Relaxed structures: Ba2RhBiN

In Ba2RhBiN, one N atom in 6 was replaced by B or O. All runs used one cell of 30 atoms, in which the atoms and the lattice relaxed.

Ba2RhBiN (P4/mmm), relaxed in r2SCAN:
{"group": "P4/mmm", "cell": {"a": 6.137, "c": 3.739}, "sites": [["Ba", "2e", 0, 0.5, 0.5], ["Bi", "1c", 0.5, 0.5, 0], ["N", "1b", 0, 0, 0.5], ["Rh", "1a", 0, 0, 0]]}

Ba2RhBiN (P4/mmm), relaxed in PBEsol:
{"group": "P4/mmm", "cell": {"a": 6.017, "c": 3.721}, "sites": [["Ba", "2e", 0, 0.5, 0.5], ["Bi", "1c", 0.5, 0.5, 0], ["N", "1b", 0, 0, 0.5], ["Rh", "1a", 0, 0, 0]]}

Ba2RhBiN (P4/mmm), relaxed in HSE06:
{"group": "P4/mmm", "cell": {"a": 6.146, "c": 3.708}, "sites": [["Ba", "2e", 0, 0.5, 0.5], ["Bi", "1c", 0.5, 0.5, 0], ["N", "1b", 0, 0, 0.5], ["Rh", "1a", 0, 0, 0]]}

Ba2RhBiN (P4/mmm), relaxed in HSEsol:
{"group": "P4/mmm", "cell": {"a": 6.062, "c": 3.682}, "sites": [["Ba", "2e", 0, 0.5, 0.5], ["Bi", "1c", 0.5, 0.5, 0], ["N", "1b", 0, 0, 0.5], ["Rh", "1a", 0, 0, 0]]}

B substituting for N in Ba2RhBiN (P4/mmm), 1 in 6, relaxed in r2SCAN:
{"group": "I4/mmm", "cell": {"a": 8.655, "c": 22.801}, "sites": [["B", "2a", 0, 0, 0], ["Ba", "8h", 0.2434, 0.2434, 0.5], ["Ba", "16m", 0.2484, 0.2484, 0.1669], ["Bi", "4d", 0, 0.5, 0.25], ["Bi", "8g", 0, 0.5, 0.0847], ["N", "2b", 0, 0, 0.5], ["N", "4e", 0, 0, 0.1733], ["N", "4e", 0, 0, 0.3355], ["Rh", "4e", 0, 0, 0.086], ["Rh", "4e", 0, 0, 0.2539], ["Rh", "4e", 0, 0, 0.4177]]}

B substituting for N in Ba2RhBiN (P4/mmm), 1 in 6, relaxed in HSE06:
{"group": "I4/mmm", "cell": {"a": 8.669, "c": 22.627}, "sites": [["B", "2a", 0, 0, 0], ["Ba", "8h", 0.2447, 0.2447, 0.5], ["Ba", "16m", 0.248, 0.248, 0.1668], ["Bi", "4d", 0, 0.5, 0.25], ["Bi", "8g", 0, 0.5, 0.084], ["N", "2b", 0, 0, 0.5], ["N", "4e", 0, 0, 0.1741], ["N", "4e", 0, 0, 0.3356], ["Rh", "4e", 0, 0, 0.0864], ["Rh", "4e", 0, 0, 0.2542], ["Rh", "4e", 0, 0, 0.4183]]}

B substituting for N in Ba2RhBiN (P4/mmm), 1 in 6, relaxed in HSEsol:
{"group": "I4/mmm", "cell": {"a": 8.551, "c": 22.462}, "sites": [["B", "2a", 0, 0, 0], ["Ba", "8h", 0.244, 0.244, 0.5], ["Ba", "16m", 0.2482, 0.2482, 0.1667], ["Bi", "4d", 0, 0.5, 0.25], ["Bi", "8g", 0, 0.5, 0.0834], ["N", "2b", 0, 0, 0.5], ["N", "4e", 0, 0, 0.1738], ["N", "4e", 0, 0, 0.3355], ["Rh", "4e", 0, 0, 0.0866], ["Rh", "4e", 0, 0, 0.2541], ["Rh", "4e", 0, 0, 0.4181]]}

O substituting for N in Ba2RhBiN (P4/mmm), 1 in 6, relaxed in r2SCAN:
{"group": "I4/mmm", "cell": {"a": 8.651, "c": 22.561}, "sites": [["Ba", "8h", 0.2482, 0.2482, 0], ["Ba", "16m", 0.2478, 0.2478, 0.3332], ["Bi", "4d", 0, 0.5, 0.25], ["Bi", "8g", 0, 0.5, 0.0815], ["N", "2b", 0, 0, 0.5], ["N", "4e", 0, 0, 0.1687], ["N", "4e", 0, 0, 0.3337], ["O", "2a", 0, 0, 0], ["Rh", "4e", 0, 0, 0.0885], ["Rh", "4e", 0, 0, 0.2497], ["Rh", "4e", 0, 0, 0.4182]]}

O substituting for N in Ba2RhBiN (P4/mmm), 1 in 6, relaxed in PBEsol:
{"group": "I4/mmm", "cell": {"a": 8.49, "c": 22.419}, "sites": [["Ba", "8h", 0.2482, 0.2482, 0], ["Ba", "16m", 0.2478, 0.2478, 0.3333], ["Bi", "4d", 0, 0.5, 0.25], ["Bi", "8g", 0, 0.5, 0.0817], ["N", "2b", 0, 0, 0.5], ["N", "4e", 0, 0, 0.1683], ["N", "4e", 0, 0, 0.3336], ["O", "2a", 0, 0, 0], ["Rh", "4e", 0, 0, 0.0877], ["Rh", "4e", 0, 0, 0.2498], ["Rh", "4e", 0, 0, 0.4178]]}

O substituting for N in Ba2RhBiN (P4/mmm), 1 in 6, relaxed in HSE06:
{"group": "I4/mmm", "cell": {"a": 8.661, "c": 22.404}, "sites": [["Ba", "8h", 0.2477, 0.2477, 0], ["Ba", "16m", 0.2472, 0.2472, 0.3331], ["Bi", "4d", 0, 0.5, 0.25], ["Bi", "8g", 0, 0.5, 0.0824], ["N", "2b", 0, 0, 0.5], ["N", "4e", 0, 0, 0.1689], ["N", "4e", 0, 0, 0.3337], ["O", "2a", 0, 0, 0], ["Rh", "4e", 0, 0, 0.089], ["Rh", "4e", 0, 0, 0.2494], ["Rh", "4e", 0, 0, 0.4187]]}

O substituting for N in Ba2RhBiN (P4/mmm), 1 in 6, relaxed in HSEsol:
{"group": "I4/mmm", "cell": {"a": 8.544, "c": 22.222}, "sites": [["Ba", "8h", 0.2479, 0.2479, 0], ["Ba", "16m", 0.2477, 0.2477, 0.3331], ["Bi", "4d", 0, 0.5, 0.25], ["Bi", "8g", 0, 0.5, 0.0827], ["N", "2b", 0, 0, 0.5], ["N", "4e", 0, 0, 0.1686], ["N", "4e", 0, 0, 0.3336], ["O", "2a", 0, 0, 0], ["Rh", "4e", 0, 0, 0.0885], ["Rh", "4e", 0, 0, 0.2493], ["Rh", "4e", 0, 0, 0.4185]]}
